Relaxed structures: Hf6ZnSn2

Films of Hf6ZnSn2 with (10-10) faces were cut to different thicknesses. Each has the bulk's composition, and bare surfaces. Indices refer to the conventional cell of the ordered crystal (P-62m). The in-plane lattice was held at the bulk's, and all atoms relaxed.

Hf6ZnSn2 (P-62m), relaxed in PBEsol:
{"group": "P-62m", "cell": {"a": 7.629, "c": 3.699}, "sites": [["Hf", "3f", 0, 0.6047, 0], ["Hf", "3g", 0, 0.2483, 0.5], ["Sn", "2d", "1/3", "2/3", 0.5], ["Zn", "1a", 0, 0, 0]]}

The (10-10) surface of Hf6ZnSn2 (P-62m), 6.6 Å film, relaxed in r2SCAN:
9
Lattice="7.6735 0 0 0 3.7437 0 0 0 18.2243" pbc="T T F"
Hf 2.268 0 6.745
Sn 7.623 1.872 6.786
Hf 4.787 1.872 7.48
Zn 3.909 0 9.112
Hf 6.974 0 9.112
Hf 1.965 1.872 9.112
Hf 4.787 1.872 10.744
Sn 7.623 1.872 11.438
Hf 2.268 0 11.479

The (10-10) surface of Hf6ZnSn2 (P-62m), 6.6 Å film, relaxed in PBEsol:
9
Lattice="7.6291 0 0 0 3.6996 0 0 0 18.2243" pbc="T T F"
Hf 2.286 0 6.75
Sn 7.589 1.85 6.811
Hf 4.755 1.85 7.47
Zn 3.878 0 9.112
Hf 6.876 0 9.112
Hf 1.946 1.85 9.112
Hf 4.755 1.85 10.754
Sn 7.589 1.85 11.413
Hf 2.286 0 11.475

The (10-10) surface of Hf6ZnSn2 (P-62m), 13.2 Å film, relaxed in r2SCAN:
18
Lattice="7.6735 0 0 0 3.7437 0 0 0 24.832" pbc="T T F"
Hf 2.268 0 6.705
Sn 7.621 1.872 6.761
Hf 4.753 1.872 7.42
Zn 3.869 0 9.113
Hf 6.908 0 9.067
Hf 1.958 1.872 9.095
Hf 4.8 1.872 10.746
Sn 0.018 1.872 11.296
Hf 2.337 0 11.745
Hf 6.174 0 13.087
Sn 3.854 1.872 13.536
Hf 0.963 1.872 14.086
Zn 0.032 0 15.719
Hf 5.795 1.872 15.737
Hf 3.071 0 15.765
Hf 0.916 1.872 17.412
Hf 6.105 0 18.127
Sn 3.784 1.872 18.071

The (10-10) surface of Hf6ZnSn2 (P-62m), 13.2 Å film, relaxed in PBEsol:
18
Lattice="7.6291 0 0 0 3.6996 0 0 0 24.832" pbc="T T F"
Hf 2.285 0 6.748
Sn 7.58 1.85 6.79
Hf 4.737 1.85 7.461
Zn 3.838 0 9.146
Hf 6.841 0 9.089
Hf 1.932 1.85 9.106
Hf 4.777 1.85 10.77
Sn 0.017 1.85 11.298
Hf 2.325 0 11.745
Hf 6.14 0 13.087
Sn 3.832 1.85 13.534
Hf 0.962 1.85 14.062
Zn 0.024 0 15.686
Hf 3.026 0 15.743
Hf 5.746 1.85 15.726
Hf 0.922 1.85 17.371
Sn 3.766 1.85 18.042
Hf 6.099 0 18.084

The (10-10) surface of Hf6ZnSn2 (P-62m), 19.8 Å film, relaxed in r2SCAN:
27
Lattice="7.6735 0 0 0 3.7437 0 0 0 31.4397" pbc="T T F"
Hf 2.26 0 6.688
Sn 7.61 1.872 6.745
Hf 4.742 1.872 7.403
Zn 3.86 0 9.096
Hf 6.902 0 9.055
Hf 1.95 1.872 9.079
Hf 4.796 1.872 10.723
Sn 0.01 1.872 11.285
Hf 2.333 0 11.726
Hf 6.164 0 13.083
Sn 3.854 1.872 13.512
Hf 0.96 1.872 14.076
Zn 0.015 0 15.72
Hf 3.059 0 15.72
Hf 5.798 1.872 15.72
Hf 0.96 1.872 17.363
Sn 3.854 1.872 17.928
Hf 6.164 0 18.357
Hf 2.333 0 19.714
Sn 0.01 1.872 20.154
Hf 4.796 1.872 20.717
Zn 3.86 0 22.343
Hf 6.902 0 22.385
Hf 1.95 1.872 22.361
Hf 4.742 1.872 24.037
Sn 7.61 1.872 24.695
Hf 2.26 0 24.752

The (10-10) surface of Hf6ZnSn2 (P-62m), 19.8 Å film, relaxed in PBEsol:
27
Lattice="7.6291 0 0 0 3.6996 0 0 0 31.4397" pbc="T T F"
Hf 2.276 0 6.747
Sn 7.568 1.85 6.789
Hf 4.726 1.85 7.461
Zn 3.828 0 9.148
Hf 6.835 0 9.094
Hf 1.922 1.85 9.106
Hf 4.774 1.85 10.763
Sn 0.01 1.85 11.308
Hf 2.321 0 11.744
Hf 6.134 0 13.104
Sn 3.832 1.85 13.525
Hf 0.96 1.85 14.076
Zn 0.018 0 15.72
Hf 3.034 0 15.72
Hf 5.756 1.85 15.72
Hf 0.96 1.85 17.364
Sn 3.832 1.85 17.914
Hf 6.134 0 18.336
Hf 2.321 0 19.696
Sn 0.01 1.85 20.132
Hf 4.774 1.85 20.676
Zn 3.828 0 22.292
Hf 6.835 0 22.345
Hf 1.922 1.85 22.334
Hf 4.726 1.85 23.978
Hf 2.276 0 24.693
Sn 7.568 1.85 24.651
